Relaxed structures: AmOCl

One point defect at a time was put into AmOCl: O vacancy; Cl vacancy; Li interstitial. The perfect cell has 24 atoms. In each cell the atoms and the lattice relaxed.

A neutral O vacancy in AmOCl (P4/nmm), 24-atom cell, spin-polarized, relaxed in PBEsol:
{"group": "I-4m2", "cell": {"a": 7.806, "c": 13.732}, "sites": [["Am", "8i", 0, 0.2553, 0.4152], ["Am", "8i", 0, 0.2599, 0.9027], ["Cl", "8i", 0, 0.2456, 0.1835], ["Cl", "8i", 0, 0.2498, 0.6831], ["O", "2b", 0, 0, 0.5], ["O", "4f", 0, 0.5, 0.5063], ["O", "8g", 0.2358, 0.2358, 0]]}

A neutral Cl vacancy in AmOCl (P4/nmm), 24-atom cell, spin-polarized, relaxed in PBEsol:
{"group": "I4mm", "cell": {"a": 7.983, "c": 13.177}, "sites": [["Am", "2a", 0, 0, 0.0845], ["Am", "2a", 0, 0, 0.5849], ["Am", "4b", 0, 0.5, 0.0869], ["Am", "8c", 0.2467, 0.2467, 0.9129], ["Cl", "2a", 0, 0, 0.8074], ["Cl", "4b", 0, 0.5, 0.3149], ["Cl", "8c", 0.2318, 0.2318, 0.1917], ["O", "8d", 0, 0.2472, 0.498], ["O", "8d", 0, 0.2499, 0.9986]]}

A neutral Li interstitial in AmOCl (P4/nmm), 24-atom cell, spin-polarized, relaxed in PBEsol:
{"group": "I-4m2", "cell": {"a": 7.966, "c": 13.742}, "sites": [["Am", "8i", 0, 0.2454, 0.0828], ["Am", "8i", 0, 0.2531, 0.5843], ["Cl", "8i", 0, 0.2464, 0.315], ["Cl", "8i", 0, 0.2501, 0.8167], ["Li", "2c", 0, 0.5, 0.25], ["O", "2a", 0, 0, 0], ["O", "2b", 0, 0, 0.5], ["O", "4f", 0, 0.5, 0.0027], ["O", "8g", 0.2496, 0.2496, 0]]}
